Relaxed structures: SrAl4O7

In SrAl4O7, one Sr atom in 4 was replaced by V, Nb or Mo. All runs used one cell of 48 atoms, in which the atoms and the lattice relaxed.

SrAl4O7 (C2/c), relaxed in PBEsol0:
{"group": "C2/c", "cell": {"a": 12.993, "b": 8.98, "c": 5.51, "beta": 106.56}, "sites": [["Al", "8f", 0.1208, 0.4407, 0.2603], ["Al", "8f", 0.1682, 0.0869, 0.295], ["O", "4e", 0, 0.4728, 0.75], ["O", "8f", 0.1182, 0.038, 0.5452], ["O", "8f", 0.124, 0.2588, 0.1682], ["O", "8f", 0.1905, 0.4453, 0.5936], ["Sr", "4e", 0, 0.1872, 0.75]]}

V substituting for Sr in SrAl4O7 (C2/c), 1 in 4, spin-polarized, relaxed in HSE06:
{"group": "C2", "cell": {"a": 14.48, "b": 8.966, "c": 10.988, "beta": 120.97}, "sites": [["Al", "4c", 0.1205, 0.5662, 0.8696], ["Al", "4c", 0.1215, 0.4393, 0.117], ["Al", "4c", 0.1226, 0.4413, 0.6206], ["Al", "4c", 0.1231, 0.559, 0.3697], ["Al", "4c", 0.1632, 0.9115, 0.3829], ["Al", "4c", 0.1633, 0.0842, 0.1369], ["Al", "4c", 0.1658, 0.915, 0.8942], ["Al", "4c", 0.1669, 0.0833, 0.6404], ["O", "2a", 0, 0.5352, 0], ["O", "2b", 0, 0.5237, 0.5], ["O", "4c", 0.0003, 0.477, 0.7498], ["O", "4c", 0.1116, 0.9452, 0.1999], ["O", "4c", 0.1139, 0.7489, 0.9214], ["O", "4c", 0.1173, 0.04, 0.4618], ["O", "4c", 0.1198, 0.9537, 0.7162], ["O", "4c", 0.1204, 0.2559, 0.1628], ["O", "4c", 0.1243, 0.0577, 0.9615], ["O", "4c", 0.1244, 0.7418, 0.4151], ["O", "4c", 0.1259, 0.2565, 0.6645], ["O", "4c", 0.1903, 0.4445, 0.0196], ["O", "4c", 0.1915, 0.5602, 0.7735], ["O", "4c", 0.1916, 0.5506, 0.2725], ["O", "4c", 0.1947, 0.4488, 0.5275], ["Sr", "2b", 0, 0.8062, 0.5], ["Sr", "4c", 0.0021, 0.1957, 0.7492], ["V", "2a", 0, 0.7826, 0]]}

V substituting for Sr in SrAl4O7 (C2/c), 1 in 4, spin-polarized, relaxed in PBEsol:
{"group": "C2", "cell": {"a": 14.426, "b": 8.973, "c": 10.985, "beta": 120.89}, "sites": [["Al", "4c", 0.1204, 0.5663, 0.8714], ["Al", "4c", 0.1211, 0.44, 0.1187], ["Al", "4c", 0.1222, 0.4421, 0.6228], ["Al", "4c", 0.1227, 0.5581, 0.3719], ["Al", "4c", 0.1615, 0.9106, 0.3801], ["Al", "4c", 0.1615, 0.0843, 0.1347], ["Al", "4c", 0.1648, 0.9146, 0.8932], ["Al", "4c", 0.166, 0.0835, 0.6388], ["O", "2a", 0, 0.5403, 0], ["O", "2b", 0, 0.5271, 0.5], ["O", "4c", 0.0006, 0.474, 0.7497], ["O", "4c", 0.1085, 0.9432, 0.1958], ["O", "4c", 0.1121, 0.7494, 0.9226], ["O", "4c", 0.1157, 0.0406, 0.4595], ["O", "4c", 0.1184, 0.2558, 0.163], ["O", "4c", 0.1186, 0.9523, 0.7145], ["O", "4c", 0.1232, 0.7417, 0.4162], ["O", "4c", 0.1241, 0.0608, 0.9592], ["O", "4c", 0.1251, 0.2564, 0.6653], ["O", "4c", 0.1902, 0.443, 0.0207], ["O", "4c", 0.1919, 0.5511, 0.2744], ["O", "4c", 0.1922, 0.5621, 0.7752], ["O", "4c", 0.1956, 0.448, 0.5301], ["Sr", "2b", 0, 0.8073, 0.5], ["Sr", "4c", 0.0022, 0.1952, 0.7486], ["V", "2a", 0, 0.7794, 0]]}

V substituting for Sr in SrAl4O7 (C2/c), 1 in 4, spin-polarized, relaxed in r2SCAN:
{"group": "C2", "cell": {"a": 14.486, "b": 8.965, "c": 10.993, "beta": 121.13}, "sites": [["Al", "4c", 0.1208, 0.5663, 0.8691], ["Al", "4c", 0.1217, 0.4395, 0.1163], ["Al", "4c", 0.1229, 0.4415, 0.6202], ["Al", "4c", 0.1235, 0.5587, 0.3693], ["Al", "4c", 0.1627, 0.9111, 0.3827], ["Al", "4c", 0.1629, 0.0844, 0.1368], ["Al", "4c", 0.1656, 0.9147, 0.8944], ["Al", "4c", 0.1666, 0.0834, 0.6405], ["O", "2a", 0, 0.536, 0], ["O", "2b", 0, 0.5235, 0.5], ["O", "4c", 0.0003, 0.4771, 0.7497], ["O", "4c", 0.1108, 0.9449, 0.1993], ["O", "4c", 0.114, 0.7485, 0.9219], ["O", "4c", 0.117, 0.0397, 0.4618], ["O", "4c", 0.1195, 0.9537, 0.7163], ["O", "4c", 0.1203, 0.2564, 0.1629], ["O", "4c", 0.1242, 0.058, 0.9615], ["O", "4c", 0.1247, 0.7412, 0.4158], ["O", "4c", 0.1263, 0.2569, 0.6651], ["O", "4c", 0.1902, 0.4436, 0.0187], ["O", "4c", 0.1916, 0.5613, 0.7728], ["O", "4c", 0.1917, 0.5511, 0.2719], ["O", "4c", 0.1949, 0.448, 0.5271], ["Sr", "2b", 0, 0.8053, 0.5], ["Sr", "4c", 0.0021, 0.1965, 0.7489], ["V", "2a", 0, 0.782, 0]]}

V substituting for Sr in SrAl4O7 (C2/c), 1 in 4, spin-polarized, relaxed in PBEsol0:
{"group": "C2", "cell": {"a": 14.341, "b": 8.917, "c": 10.915, "beta": 120.87}, "sites": [["Al", "4c", 0.1204, 0.566, 0.871], ["Al", "4c", 0.1211, 0.4396, 0.1182], ["Al", "4c", 0.1222, 0.4422, 0.6222], ["Al", "4c", 0.1227, 0.5581, 0.3712], ["Al", "4c", 0.1622, 0.9108, 0.3814], ["Al", "4c", 0.1624, 0.0844, 0.136], ["Al", "4c", 0.1653, 0.9146, 0.8937], ["Al", "4c", 0.1664, 0.0836, 0.6396], ["O", "2a", 0, 0.5372, 0], ["O", "2b", 0, 0.5261, 0.5], ["O", "4c", 0.0006, 0.475, 0.7496], ["O", "4c", 0.1099, 0.9442, 0.1978], ["O", "4c", 0.113, 0.749, 0.9222], ["O", "4c", 0.1164, 0.0398, 0.4608], ["O", "4c", 0.119, 0.9536, 0.7155], ["O", "4c", 0.1196, 0.2559, 0.1635], ["O", "4c", 0.1236, 0.7415, 0.4154], ["O", "4c", 0.1241, 0.0588, 0.9606], ["O", "4c", 0.1256, 0.2568, 0.6648], ["O", "4c", 0.1903, 0.4436, 0.0205], ["O", "4c", 0.1917, 0.5509, 0.2736], ["O", "4c", 0.1919, 0.5614, 0.7747], ["O", "4c", 0.1952, 0.4485, 0.5293], ["Sr", "2b", 0, 0.8075, 0.5], ["Sr", "4c", 0.0023, 0.1947, 0.7489], ["V", "2a", 0, 0.783, 0]]}

Nb substituting for Sr in SrAl4O7 (C2/c), 1 in 4, spin-polarized, relaxed in HSE06:
{"group": "C2", "cell": {"a": 14.542, "b": 9.009, "c": 11.033, "beta": 121.32}, "sites": [["Al", "4c", 0.1223, 0.5643, 0.8668], ["Al", "4c", 0.1229, 0.4401, 0.618], ["Al", "4c", 0.1231, 0.5602, 0.3681], ["Al", "4c", 0.1233, 0.4386, 0.1168], ["Al", "4c", 0.1629, 0.0847, 0.1372], ["Al", "4c", 0.1629, 0.9129, 0.3844], ["Al", "4c", 0.1659, 0.9156, 0.8935], ["Al", "4c", 0.1665, 0.0841, 0.6405], ["Nb", "2a", 0, 0.7755, 0], ["O", "2a", 0, 0.531, 0], ["O", "2b", 0, 0.5233, 0.5], ["O", "4c", 0.0004, 0.4776, 0.7498], ["O", "4c", 0.1096, 0.9531, 0.2028], ["O", "4c", 0.1169, 0.04, 0.4627], ["O", "4c", 0.1171, 0.7465, 0.9168], ["O", "4c", 0.1198, 0.9553, 0.7161], ["O", "4c", 0.1208, 0.2568, 0.1616], ["O", "4c", 0.1246, 0.7423, 0.4143], ["O", "4c", 0.1247, 0.0561, 0.9624], ["O", "4c", 0.1254, 0.2568, 0.6633], ["O", "4c", 0.1903, 0.4451, 0.0186], ["O", "4c", 0.192, 0.55, 0.2721], ["O", "4c", 0.1925, 0.5572, 0.7716], ["O", "4c", 0.1946, 0.449, 0.5256], ["Sr", "2b", 0, 0.8058, 0.5], ["Sr", "4c", 0.0016, 0.1961, 0.7497]]}

Nb substituting for Sr in SrAl4O7 (C2/c), 1 in 4, spin-polarized, relaxed in PBEsol:
{"group": "C2", "cell": {"a": 14.49, "b": 9.013, "c": 11.041, "beta": 121.23}, "sites": [["Al", "4c", 0.1222, 0.5639, 0.8681], ["Al", "4c", 0.1226, 0.4409, 0.6198], ["Al", "4c", 0.1227, 0.5594, 0.3701], ["Al", "4c", 0.1232, 0.4395, 0.1185], ["Al", "4c", 0.1611, 0.0848, 0.1355], ["Al", "4c", 0.1613, 0.9121, 0.3824], ["Al", "4c", 0.1647, 0.9152, 0.8924], ["Al", "4c", 0.1654, 0.0844, 0.6391], ["Nb", "2a", 0, 0.7746, 0], ["O", "2a", 0, 0.5358, 0], ["O", "2b", 0, 0.5268, 0.5], ["O", "4c", 0.0006, 0.4743, 0.7497], ["O", "4c", 0.1064, 0.9514, 0.1995], ["O", "4c", 0.1147, 0.7467, 0.9169], ["O", "4c", 0.115, 0.0407, 0.4605], ["O", "4c", 0.1185, 0.9541, 0.7146], ["O", "4c", 0.1188, 0.2568, 0.1616], ["O", "4c", 0.1236, 0.7421, 0.4161], ["O", "4c", 0.1238, 0.0583, 0.9604], ["O", "4c", 0.1244, 0.2568, 0.6642], ["O", "4c", 0.1906, 0.4438, 0.0197], ["O", "4c", 0.1925, 0.55, 0.2744], ["O", "4c", 0.1933, 0.5588, 0.7731], ["O", "4c", 0.1954, 0.4482, 0.5279], ["Sr", "2b", 0, 0.8069, 0.5], ["Sr", "4c", 0.0017, 0.1956, 0.7492]]}

Nb substituting for Sr in SrAl4O7 (C2/c), 1 in 4, spin-polarized, relaxed in r2SCAN:
{"group": "C2", "cell": {"a": 14.547, "b": 9.013, "c": 11.041, "beta": 121.47}, "sites": [["Al", "4c", 0.1226, 0.5641, 0.866], ["Al", "4c", 0.1232, 0.4402, 0.6174], ["Al", "4c", 0.1235, 0.56, 0.3676], ["Al", "4c", 0.1235, 0.4387, 0.1161], ["Al", "4c", 0.1624, 0.9127, 0.3844], ["Al", "4c", 0.1625, 0.085, 0.1374], ["Al", "4c", 0.1657, 0.9153, 0.8937], ["Al", "4c", 0.1662, 0.0843, 0.6407], ["Nb", "2a", 0, 0.7753, 0], ["O", "2a", 0, 0.5312, 0], ["O", "2b", 0, 0.5233, 0.5], ["O", "4c", 0.0003, 0.4776, 0.7498], ["O", "4c", 0.1088, 0.9537, 0.2026], ["O", "4c", 0.1165, 0.0397, 0.4628], ["O", "4c", 0.1173, 0.7459, 0.9168], ["O", "4c", 0.1195, 0.9556, 0.7163], ["O", "4c", 0.1208, 0.2573, 0.1618], ["O", "4c", 0.1245, 0.0558, 0.9627], ["O", "4c", 0.1248, 0.7418, 0.4148], ["O", "4c", 0.1257, 0.2572, 0.6638], ["O", "4c", 0.1903, 0.4442, 0.0177], ["O", "4c", 0.1921, 0.5505, 0.2715], ["O", "4c", 0.1926, 0.558, 0.7707], ["O", "4c", 0.1948, 0.4483, 0.5251], ["Sr", "2b", 0, 0.8051, 0.5], ["Sr", "4c", 0.0016, 0.1968, 0.7495]]}

Nb substituting for Sr in SrAl4O7 (C2/c), 1 in 4, spin-polarized, relaxed in PBEsol0:
{"group": "C2", "cell": {"a": 14.4, "b": 8.957, "c": 10.969, "beta": 121.2}, "sites": [["Al", "4c", 0.1224, 0.5638, 0.8678], ["Al", "4c", 0.1226, 0.4411, 0.6192], ["Al", "4c", 0.1227, 0.5593, 0.3692], ["Al", "4c", 0.123, 0.439, 0.1178], ["Al", "4c", 0.162, 0.0849, 0.1368], ["Al", "4c", 0.1622, 0.9123, 0.3839], ["Al", "4c", 0.1651, 0.9152, 0.8931], ["Al", "4c", 0.1661, 0.0846, 0.6402], ["Nb", "2a", 0, 0.7761, 0], ["O", "2a", 0, 0.533, 0], ["O", "2b", 0, 0.5258, 0.5], ["O", "4c", 0.0007, 0.4755, 0.7498], ["O", "4c", 0.1084, 0.9524, 0.2021], ["O", "4c", 0.1159, 0.0398, 0.4623], ["O", "4c", 0.116, 0.7463, 0.9171], ["O", "4c", 0.1189, 0.9555, 0.7157], ["O", "4c", 0.1199, 0.2569, 0.1623], ["O", "4c", 0.124, 0.7418, 0.4152], ["O", "4c", 0.124, 0.0567, 0.9619], ["O", "4c", 0.125, 0.2573, 0.6639], ["O", "4c", 0.1906, 0.4443, 0.0194], ["O", "4c", 0.192, 0.5503, 0.2731], ["O", "4c", 0.1929, 0.5583, 0.7724], ["O", "4c", 0.1949, 0.4484, 0.5266], ["Sr", "2b", 0, 0.8072, 0.5], ["Sr", "4c", 0.0017, 0.1951, 0.7492]]}

Mo substituting for Sr in SrAl4O7 (C2/c), 1 in 4, spin-polarized, relaxed in HSE06 (doubtful: the result may have an error that comes from the set-up or the analysis):
48
Lattice="-4.8988 -4.4815 -5.2785 -4.9401 4.5192 -5.2721 8.0778 4.4596 -5.3116" pbc="T T T"
O -1.07 4.866 -12.995
O -1.131 2.162 -12.329
Al -0.819 3.733 -11.676
O -4.673 2.201 -11.462
O 1.824 6.697 -11.442
O 0.832 4.061 -11.078
O 1.783 0.443 -10.907
O -1.871 4.161 -10.365
O -0.957 0.46 -10.104
Al 0.704 0.789 -9.53
Al -5.303 -0.548 -9.258
Al 1.21 3.981 -9.311
O 2.787 4.724 -9.266
Al -2.144 -0.554 -9.202
O -3.722 0.189 -9.238
Sr -3.704 2.808 -9.231
Al 4.322 3.911 -9.219
Sr 2.77 7.264 -9.231
Al -8.152 0.802 -9.058
Al -1.629 5.272 -9.018
O 1.033 2.337 -8.852
O -6.459 0.574 -8.438
O 0.047 4.999 -8.425
O 0.952 -0.335 -8.201
O -2.656 4.77 -7.733
O 4.714 3.937 -7.459
O -1.752 -0.474 -7.448
O -2.818 2.152 -7.014
Al -0.092 -0.757 -6.851
Al 6.42 3.71 -6.894
Al -6.1 0.619 -6.671
O -4.537 -0.236 -6.631
Al -2.929 0.513 -6.554
Sr 2.015 1.699 -6.633
O 1.969 4.271 -6.623
Al 0.392 5.027 -6.647
Al 3.547 5.003 -6.582
Mo -4.921 -2.356 -6.407
Al -2.463 3.727 -6.369
O -0.765 3.969 -5.75
O 0.124 0.415 -5.542
O -3.434 4.041 -4.966
O -2.57 0.445 -4.791
O -3.772 -2.199 -4.51
O 2.967 2.303 -4.428
Al -0.9 0.766 -4.165
O -0.624 2.304 -3.323
O -0.704 -0.495 -2.992

Mo substituting for Sr in SrAl4O7 (C2/c), 1 in 4, spin-polarized, relaxed in PBEsol (doubtful: the result may have an error that comes from the set-up or the analysis):
48
Lattice="-4.8823 -4.4845 -5.2565 -4.9255 4.5254 -5.2509 8.0889 4.4629 -5.3252" pbc="T T T"
O -1.055 4.882 -12.966
O -1.097 2.165 -12.327
Al -0.797 3.735 -11.648
O -4.633 2.205 -11.41
O 1.864 6.711 -11.403
O 0.853 4.069 -11.042
O 1.843 0.461 -10.899
O -1.865 4.157 -10.339
O -0.918 0.469 -10.103
Al 0.744 0.798 -9.522
Al 1.24 3.992 -9.27
Al -5.28 -0.54 -9.202
Al -2.117 -0.548 -9.213
O -3.696 0.219 -9.22
Sr -3.673 2.821 -9.211
Al 4.348 3.918 -9.237
O 2.818 4.76 -9.25
Sr 2.789 7.281 -9.215
Al -8.141 0.806 -9.021
Al -1.615 5.283 -8.993
O 1.06 2.34 -8.812
O -6.443 0.594 -8.397
O 0.065 5.015 -8.394
O 0.995 -0.345 -8.196
O -2.663 4.789 -7.711
O -1.722 -0.482 -7.451
O 4.746 3.928 -7.472
O -2.811 2.157 -7.018
Al 6.459 3.714 -6.907
Al -0.061 -0.761 -6.845
O -4.52 -0.258 -6.622
Al -2.907 0.508 -6.565
Al -6.084 0.623 -6.623
Sr 2.034 1.686 -6.628
O 1.987 4.242 -6.617
Al 0.409 5.023 -6.608
Al 3.565 5 -6.611
Mo -4.932 -2.351 -6.379
Al -2.464 3.731 -6.349
O -0.76 3.959 -5.723
O 0.158 0.429 -5.54
O -3.438 4.022 -4.935
O -2.548 0.449 -4.795
O -3.788 -2.204 -4.515
O 2.976 2.304 -4.456
Al -0.875 0.769 -4.158
O -0.617 2.305 -3.285
O -0.679 -0.521 -3.004

Mo substituting for Sr in SrAl4O7 (C2/c), 1 in 4, spin-polarized, relaxed in r2SCAN (doubtful: the result may have an error that comes from the set-up or the analysis):
48
Lattice="-4.8939 -4.4826 -5.2892 -4.9325 4.5182 -5.2834 8.0583 4.4623 -5.3132" pbc="T T T"
O -1.081 4.867 -13.015
O -1.131 2.159 -12.349
Al -0.828 3.732 -11.695
O -4.676 2.197 -11.48
O 1.815 6.692 -11.456
O 0.823 4.059 -11.1
O 1.778 0.436 -10.913
O -1.879 4.161 -10.381
O -0.965 0.468 -10.111
Al 0.698 0.791 -9.539
Al -5.3 -0.548 -9.287
O -3.722 0.192 -9.258
Sr -3.702 2.796 -9.251
Al 1.199 3.984 -9.334
O 2.776 4.726 -9.278
Al -2.146 -0.551 -9.208
Al 4.309 3.914 -9.218
Sr 2.754 7.258 -9.241
Al -8.144 0.801 -9.078
Al -1.637 5.275 -9.034
O 1.019 2.342 -8.862
O -6.45 0.578 -8.462
O 0.041 5.008 -8.444
O 0.947 -0.334 -8.208
O -2.666 4.779 -7.745
O -1.755 -0.477 -7.453
O 4.699 3.931 -7.458
O -2.817 2.151 -7.027
Al -0.095 -0.757 -6.857
Al 6.407 3.708 -6.894
Al -6.091 0.614 -6.694
Al 0.385 5.026 -6.666
O -4.529 -0.239 -6.646
Al -2.926 0.514 -6.555
Sr 2.006 1.709 -6.642
O 1.961 4.271 -6.633
Al 3.537 5.004 -6.579
Mo -4.904 -2.362 -6.424
Al -2.468 3.728 -6.384
O -0.767 3.962 -5.768
O 0.124 0.415 -5.547
O -3.435 4.04 -4.977
O -2.568 0.452 -4.791
O -3.765 -2.196 -4.517
O 2.962 2.31 -4.435
Al -0.896 0.768 -4.167
O -0.623 2.309 -3.33
O -0.7 -0.495 -2.993

Mo substituting for Sr in SrAl4O7 (C2/c), 1 in 4, spin-polarized, relaxed in PBEsol0 (doubtful: the result may have an error that comes from the set-up or the analysis):
48
Lattice="-4.8533 -4.4581 -5.2288 -4.8927 4.494 -5.2225 8.0304 4.4368 -5.2879" pbc="T T T"
O -1.047 4.841 -12.892
O -1.096 2.148 -12.243
Al -0.794 3.709 -11.581
O -4.611 2.186 -11.356
O 1.84 6.661 -11.344
O 0.846 4.038 -10.984
O 1.809 0.446 -10.83
O -1.848 4.136 -10.281
O -0.922 0.461 -10.037
Al 0.728 0.789 -9.463
Al -5.249 -0.542 -9.162
O -3.678 0.206 -9.167
Sr -3.657 2.799 -9.159
Al 4.314 3.895 -9.171
Al 1.223 3.967 -9.224
O 2.791 4.718 -9.197
Sr 2.768 7.234 -9.162
Al -2.109 -0.544 -9.148
Al -8.083 0.8 -8.971
Al -1.608 5.248 -8.943
O 1.049 2.326 -8.776
O -6.401 0.578 -8.352
O 0.058 4.976 -8.349
O 0.974 -0.336 -8.142
O -2.641 4.755 -7.667
O -1.718 -0.474 -7.401
O 4.703 3.909 -7.42
O -2.789 2.141 -6.968
Al 6.4 3.688 -6.856
Al -0.07 -0.756 -6.802
O -4.49 -0.25 -6.579
Al -6.041 0.612 -6.593
Sr 2.015 1.679 -6.589
O 1.969 4.226 -6.579
Al 0.402 4.992 -6.578
Al 3.537 4.969 -6.558
Al -2.893 0.506 -6.517
Mo -4.879 -2.351 -6.351
Al -2.444 3.706 -6.315
O -0.756 3.94 -5.696
O 0.147 0.415 -5.501
O -3.41 4.012 -4.916
O -2.535 0.445 -4.761
O -3.749 -2.187 -4.478
O 2.951 2.294 -4.414
Al -0.876 0.764 -4.133
O -0.612 2.291 -3.282
O -0.684 -0.502 -2.974
